Relaxed structures: Nb2Re2S5Te3

Biaxial strain was applied to Nb2Re2S5Te3 in the (0001) plane. Positive strain is tensile. Indices refer to the conventional cell of the ordered crystal (P3m1). The atoms and the rest of the lattice relaxed, so that the only stress is the imposed one.

Nb2Re2S5Te3 (P3m1), unstable to distortion according to a learned potential, relaxed in r2SCAN+D3(BJ) (VASP):
{"group": "P3m1", "cell": {"a": 3.372, "c": 25.102}, "sites": [["Nb", "1b", "1/3", "2/3", 0.1182], ["Nb", "1c", "2/3", "1/3", 0.8781], ["Re", "1b", "1/3", "2/3", 0.6255], ["Re", "1c", "2/3", "1/3", 0.3713], ["S", "1b", "1/3", "2/3", 0.8164], ["S", "1b", "1/3", "2/3", 0.9388], ["S", "1c", "2/3", "1/3", 0.0575], ["S", "1c", "2/3", "1/3", 0.1799], ["S", "1c", "2/3", "1/3", 0.5709], ["Te", "1b", "1/3", "2/3", 0.2974], ["Te", "1b", "1/3", "2/3", 0.4453], ["Te", "1c", "2/3", "1/3", 0.7006]]}

Nb2Re2S5Te3 (P3m1), unstable to distortion according to a learned potential, relaxed in BEEF-vdW (VASP):
{"group": "P3m1", "cell": {"a": 3.392, "c": 26.154}, "sites": [["Nb", "1b", "1/3", "2/3", 0.1214], ["Nb", "1c", "2/3", "1/3", 0.8748], ["Re", "1b", "1/3", "2/3", 0.6256], ["Re", "1c", "2/3", "1/3", 0.3711], ["S", "1b", "1/3", "2/3", 0.8151], ["S", "1b", "1/3", "2/3", 0.9336], ["S", "1c", "2/3", "1/3", 0.0626], ["S", "1c", "2/3", "1/3", 0.1811], ["S", "1c", "2/3", "1/3", 0.5728], ["Te", "1b", "1/3", "2/3", 0.299], ["Te", "1b", "1/3", "2/3", 0.4435], ["Te", "1c", "2/3", "1/3", 0.6994]]}

Nb2Re2S5Te3 (P3m1), -2% biaxial strain in the (0001) plane, relaxed in r2SCAN+D3(BJ) (VASP):
{"group": "P3m1", "cell": {"a": 3.304, "c": 25.456}, "sites": [["Nb", "1b", "1/3", "2/3", 0.118], ["Nb", "1c", "2/3", "1/3", 0.8793], ["Re", "1b", "1/3", "2/3", 0.625], ["Re", "1c", "2/3", "1/3", 0.3702], ["S", "1b", "1/3", "2/3", 0.8177], ["S", "1b", "1/3", "2/3", 0.9402], ["S", "1c", "2/3", "1/3", 0.0572], ["S", "1c", "2/3", "1/3", 0.1796], ["S", "1c", "2/3", "1/3", 0.57], ["Te", "1b", "1/3", "2/3", 0.2952], ["Te", "1b", "1/3", "2/3", 0.4452], ["Te", "1c", "2/3", "1/3", 0.7024]]}

Nb2Re2S5Te3 (P3m1), -2% biaxial strain in the (0001) plane, relaxed in rev-vdW-DF2 (VASP):
{"group": "P3m1", "cell": {"a": 3.283, "c": 25.523}, "sites": [["Nb", "1b", "1/3", "2/3", 0.1181], ["Nb", "1c", "2/3", "1/3", 0.8794], ["Re", "1b", "1/3", "2/3", 0.6251], ["Re", "1c", "2/3", "1/3", 0.3696], ["S", "1b", "1/3", "2/3", 0.8173], ["S", "1b", "1/3", "2/3", 0.9411], ["S", "1c", "2/3", "1/3", 0.0565], ["S", "1c", "2/3", "1/3", 0.1802], ["S", "1c", "2/3", "1/3", 0.5689], ["Te", "1b", "1/3", "2/3", 0.2931], ["Te", "1b", "1/3", "2/3", 0.4461], ["Te", "1c", "2/3", "1/3", 0.7046]]}

Nb2Re2S5Te3 (P3m1), -2% biaxial strain in the (0001) plane, relaxed in BEEF-vdW (VASP):
{"group": "P3m1", "cell": {"a": 3.324, "c": 26.558}, "sites": [["Nb", "1b", "1/3", "2/3", 0.121], ["Nb", "1c", "2/3", "1/3", 0.8762], ["Re", "1b", "1/3", "2/3", 0.6251], ["Re", "1c", "2/3", "1/3", 0.37], ["S", "1b", "1/3", "2/3", 0.8168], ["S", "1b", "1/3", "2/3", 0.9352], ["S", "1c", "2/3", "1/3", 0.0621], ["S", "1c", "2/3", "1/3", 0.1805], ["S", "1c", "2/3", "1/3", 0.572], ["Te", "1b", "1/3", "2/3", 0.2971], ["Te", "1b", "1/3", "2/3", 0.4432], ["Te", "1c", "2/3", "1/3", 0.7009]]}

Nb2Re2S5Te3 (P3m1), -1% biaxial strain in the (0001) plane, relaxed in r2SCAN+D3(BJ) (VASP):
{"group": "P3m1", "cell": {"a": 3.338, "c": 25.271}, "sites": [["Nb", "1b", "1/3", "2/3", 0.1181], ["Nb", "1c", "2/3", "1/3", 0.8787], ["Re", "1b", "1/3", "2/3", 0.6252], ["Re", "1c", "2/3", "1/3", 0.3707], ["S", "1b", "1/3", "2/3", 0.8171], ["S", "1b", "1/3", "2/3", 0.9395], ["S", "1c", "2/3", "1/3", 0.0574], ["S", "1c", "2/3", "1/3", 0.1798], ["S", "1c", "2/3", "1/3", 0.5705], ["Te", "1b", "1/3", "2/3", 0.2963], ["Te", "1b", "1/3", "2/3", 0.4451], ["Te", "1c", "2/3", "1/3", 0.7016]]}

Nb2Re2S5Te3 (P3m1), -1% biaxial strain in the (0001) plane, relaxed in rev-vdW-DF2 (VASP):
{"group": "P3m1", "cell": {"a": 3.317, "c": 25.363}, "sites": [["Nb", "1b", "1/3", "2/3", 0.1182], ["Nb", "1c", "2/3", "1/3", 0.879], ["Re", "1b", "1/3", "2/3", 0.6251], ["Re", "1c", "2/3", "1/3", 0.37], ["S", "1b", "1/3", "2/3", 0.8169], ["S", "1b", "1/3", "2/3", 0.9406], ["S", "1c", "2/3", "1/3", 0.0567], ["S", "1c", "2/3", "1/3", 0.1803], ["S", "1c", "2/3", "1/3", 0.5693], ["Te", "1b", "1/3", "2/3", 0.2937], ["Te", "1b", "1/3", "2/3", 0.4462], ["Te", "1c", "2/3", "1/3", 0.7039]]}

Nb2Re2S5Te3 (P3m1), -1% biaxial strain in the (0001) plane, relaxed in BEEF-vdW (VASP):
{"group": "P3m1", "cell": {"a": 3.358, "c": 26.368}, "sites": [["Nb", "1b", "1/3", "2/3", 0.1213], ["Nb", "1c", "2/3", "1/3", 0.8755], ["Re", "1b", "1/3", "2/3", 0.6252], ["Re", "1c", "2/3", "1/3", 0.3705], ["S", "1b", "1/3", "2/3", 0.816], ["S", "1b", "1/3", "2/3", 0.9344], ["S", "1c", "2/3", "1/3", 0.0624], ["S", "1c", "2/3", "1/3", 0.1808], ["S", "1c", "2/3", "1/3", 0.5723], ["Te", "1b", "1/3", "2/3", 0.2981], ["Te", "1b", "1/3", "2/3", 0.4433], ["Te", "1c", "2/3", "1/3", 0.7001]]}

Nb2Re2S5Te3 (P3m1), +1% biaxial strain in the (0001) plane, relaxed in r2SCAN+D3(BJ) (VASP):
{"group": "P3m1", "cell": {"a": 3.406, "c": 24.944}, "sites": [["Nb", "1b", "1/3", "2/3", 0.1184], ["Nb", "1c", "2/3", "1/3", 0.8781], ["Re", "1b", "1/3", "2/3", 0.6252], ["Re", "1c", "2/3", "1/3", 0.3717], ["S", "1b", "1/3", "2/3", 0.8162], ["S", "1b", "1/3", "2/3", 0.9385], ["S", "1c", "2/3", "1/3", 0.0579], ["S", "1c", "2/3", "1/3", 0.1802], ["S", "1c", "2/3", "1/3", 0.571], ["Te", "1b", "1/3", "2/3", 0.2983], ["Te", "1b", "1/3", "2/3", 0.4451], ["Te", "1c", "2/3", "1/3", 0.6995]]}

Nb2Re2S5Te3 (P3m1), +1% biaxial strain in the (0001) plane, relaxed in rev-vdW-DF2 (VASP):
{"group": "P3m1", "cell": {"a": 3.384, "c": 25.006}, "sites": [["Nb", "1b", "1/3", "2/3", 0.1183], ["Nb", "1c", "2/3", "1/3", 0.8781], ["Re", "1b", "1/3", "2/3", 0.6255], ["Re", "1c", "2/3", "1/3", 0.3709], ["S", "1b", "1/3", "2/3", 0.8158], ["S", "1b", "1/3", "2/3", 0.9393], ["S", "1c", "2/3", "1/3", 0.0571], ["S", "1c", "2/3", "1/3", 0.1806], ["S", "1c", "2/3", "1/3", 0.5703], ["Te", "1b", "1/3", "2/3", 0.2955], ["Te", "1b", "1/3", "2/3", 0.4462], ["Te", "1c", "2/3", "1/3", 0.7024]]}

Nb2Re2S5Te3 (P3m1), +1% biaxial strain in the (0001) plane, relaxed in BEEF-vdW (VASP):
{"group": "P3m1", "cell": {"a": 3.426, "c": 25.959}, "sites": [["Nb", "1b", "1/3", "2/3", 0.1218], ["Nb", "1c", "2/3", "1/3", 0.8743], ["Re", "1b", "1/3", "2/3", 0.6255], ["Re", "1c", "2/3", "1/3", 0.3718], ["S", "1b", "1/3", "2/3", 0.8145], ["S", "1b", "1/3", "2/3", 0.9329], ["S", "1c", "2/3", "1/3", 0.0631], ["S", "1c", "2/3", "1/3", 0.1816], ["S", "1c", "2/3", "1/3", 0.5729], ["Te", "1b", "1/3", "2/3", 0.2999], ["Te", "1b", "1/3", "2/3", 0.4437], ["Te", "1c", "2/3", "1/3", 0.6982]]}

Nb2Re2S5Te3 (P3m1), +2% biaxial strain in the (0001) plane, relaxed in r2SCAN+D3(BJ) (VASP):
{"group": "P3m1", "cell": {"a": 3.439, "c": 24.79}, "sites": [["Nb", "1b", "1/3", "2/3", 0.1189], ["Nb", "1c", "2/3", "1/3", 0.8781], ["Re", "1b", "1/3", "2/3", 0.6247], ["Re", "1c", "2/3", "1/3", 0.372], ["S", "1b", "1/3", "2/3", 0.8162], ["S", "1b", "1/3", "2/3", 0.9383], ["S", "1c", "2/3", "1/3", 0.0587], ["S", "1c", "2/3", "1/3", 0.1808], ["S", "1c", "2/3", "1/3", 0.5707], ["Te", "1b", "1/3", "2/3", 0.2991], ["Te", "1b", "1/3", "2/3", 0.4444], ["Te", "1c", "2/3", "1/3", 0.6982]]}

Nb2Re2S5Te3 (P3m1), +2% biaxial strain in the (0001) plane, relaxed in rev-vdW-DF2 (VASP):
{"group": "P3m1", "cell": {"a": 3.417, "c": 24.846}, "sites": [["Nb", "1b", "1/3", "2/3", 0.1183], ["Nb", "1c", "2/3", "1/3", 0.8781], ["Re", "1b", "1/3", "2/3", 0.6255], ["Re", "1c", "2/3", "1/3", 0.3713], ["S", "1b", "1/3", "2/3", 0.8157], ["S", "1b", "1/3", "2/3", 0.9391], ["S", "1c", "2/3", "1/3", 0.0572], ["S", "1c", "2/3", "1/3", 0.1806], ["S", "1c", "2/3", "1/3", 0.5704], ["Te", "1b", "1/3", "2/3", 0.2964], ["Te", "1b", "1/3", "2/3", 0.446], ["Te", "1c", "2/3", "1/3", 0.7015]]}

Nb2Re2S5Te3 (P3m1), +2% biaxial strain in the (0001) plane, relaxed in BEEF-vdW (VASP):
{"group": "P3m1", "cell": {"a": 3.46, "c": 25.798}, "sites": [["Nb", "1b", "1/3", "2/3", 0.1222], ["Nb", "1c", "2/3", "1/3", 0.8742], ["Re", "1b", "1/3", "2/3", 0.6252], ["Re", "1c", "2/3", "1/3", 0.3721], ["S", "1b", "1/3", "2/3", 0.8143], ["S", "1b", "1/3", "2/3", 0.9327], ["S", "1c", "2/3", "1/3", 0.0636], ["S", "1c", "2/3", "1/3", 0.182], ["S", "1c", "2/3", "1/3", 0.5728], ["Te", "1b", "1/3", "2/3", 0.3008], ["Te", "1b", "1/3", "2/3", 0.4431], ["Te", "1c", "2/3", "1/3", 0.6971]]}

Nb2Re2S5Te3 (P3m1), +2% biaxial strain in the (0001) plane, other dimensions held, relaxed in r2SCAN+D3(BJ) (VASP):
{"group": "P3m1", "cell": {"a": 3.439, "c": 25.097}, "sites": [["Nb", "1b", "1/3", "2/3", 0.1194], ["Nb", "1c", "2/3", "1/3", 0.8775], ["Re", "1b", "1/3", "2/3", 0.6249], ["Re", "1c", "2/3", "1/3", 0.3718], ["S", "1b", "1/3", "2/3", 0.8164], ["S", "1b", "1/3", "2/3", 0.9371], ["S", "1c", "2/3", "1/3", 0.0597], ["S", "1c", "2/3", "1/3", 0.1805], ["S", "1c", "2/3", "1/3", 0.5715], ["Te", "1b", "1/3", "2/3", 0.2997], ["Te", "1b", "1/3", "2/3", 0.4436], ["Te", "1c", "2/3", "1/3", 0.6977]]}

Nb2Re2S5Te3 (P3m1), +2% biaxial strain in the (0001) plane, other dimensions held, relaxed in rev-vdW-DF2 (VASP):
{"group": "P3m1", "cell": {"a": 3.417, "c": 25.185}, "sites": [["Nb", "1b", "1/3", "2/3", 0.1192], ["Nb", "1c", "2/3", "1/3", 0.877], ["Re", "1b", "1/3", "2/3", 0.6257], ["Re", "1c", "2/3", "1/3", 0.3712], ["S", "1b", "1/3", "2/3", 0.8154], ["S", "1b", "1/3", "2/3", 0.9373], ["S", "1c", "2/3", "1/3", 0.0588], ["S", "1c", "2/3", "1/3", 0.1808], ["S", "1c", "2/3", "1/3", 0.5714], ["Te", "1b", "1/3", "2/3", 0.2971], ["Te", "1b", "1/3", "2/3", 0.4451], ["Te", "1c", "2/3", "1/3", 0.7009]]}

Nb2Re2S5Te3 (P3m1), +2% biaxial strain in the (0001) plane, other dimensions held, relaxed in BEEF-vdW (VASP):
{"group": "P3m1", "cell": {"a": 3.46, "c": 26.154}, "sites": [["Nb", "1b", "1/3", "2/3", 0.1229], ["Nb", "1c", "2/3", "1/3", 0.8735], ["Re", "1b", "1/3", "2/3", 0.6261], ["Re", "1c", "2/3", "1/3", 0.3712], ["S", "1b", "1/3", "2/3", 0.8145], ["S", "1b", "1/3", "2/3", 0.9313], ["S", "1c", "2/3", "1/3", 0.065], ["S", "1c", "2/3", "1/3", 0.1819], ["S", "1c", "2/3", "1/3", 0.5743], ["Te", "1b", "1/3", "2/3", 0.3008], ["Te", "1b", "1/3", "2/3", 0.4415], ["Te", "1c", "2/3", "1/3", 0.697]]}
